Trigonal ScBN2 from first principles

ScBN2 was modelled from ScAlN2 (R-3m; itself made from ScN by substitution) by replacing Al by B.

Method
We optimised the atoms and lattice with plane-wave PBEsol in VASP, keeping the symmetry. We then ran the hybrid HSEsol+SOC (our DFT code) on the result. For comparison we relaxed it with the machine-learned potential SevenNet-0 and r2SCAN+D3(BJ)-ATM (our DFT code).

Computing times, on virtual CPUs of a shared Intel Xeon (Granite Rapids) server
Method | k-points | One run
PBEsol (VASP) | 11×11×11 | not given
r2SCAN+D3(BJ)-ATM (our DFT code) | 11×11×11 | 11 s on 1 CPU
HSEsol+SOC (our DFT code) | 6×6×6 | 3 min on 1 CPU
SevenNet-0 | n/a | under 1 s on 1 CPU
One run is the wall time to compute the 4-atom cell from scratch, at fixed geometry with those k-points, plus any analysis of its bands, orbitals and charges, which differs between methods.

A machine-learned potential finds that this structure, once disturbed, distorts and gains at least 957 meV per atom.

Structure
{"space_group": "R-3m (No. 166, hexagonal axes)", "abc_angstrom": [2.885, 2.885, 13.719], "angles": [90, 90, 120], "sites": [["N", "6c", 0, 0, 0.2648], ["B", "3a", 0, 0, 0], ["Sc", "3b", 0, 0, 0.5]]}

Sc has 6 N at 2.14 Å; B has 6 N at 1.91 Å.

Properties
Property | Method and value
Band gap (eV) | PBEsol gives 0.00, HSEsol+SOC gives 1.08, r2SCAN+D3(BJ)-ATM gives 0.52
Formation energy (eV/atom) | PBEsol gives −0.431, SevenNet-0 gives −0.378, r2SCAN+D3(BJ)-ATM gives −0.401
Volume per atom (Å³) | PBEsol gives 8.24, SevenNet-0 gives 8.37, r2SCAN+D3(BJ)-ATM gives 8.30
Harmonic-mean electron mass (m_e) | r2SCAN+D3(BJ)-ATM gives 0.429
Harmonic-mean hole mass (m_e) | r2SCAN+D3(BJ)-ATM gives 0.50
Mean electronic permittivity | r2SCAN+D3(BJ)-ATM gives 9.84
Highest TO phonon at Γ (cm⁻¹) | PBEsol gives 736, SevenNet-0 gives 845, r2SCAN+D3(BJ)-ATM gives 760

It has no band gap in PBEsol.

Stability
At 0 K, PBEsol finds it unstable against strain.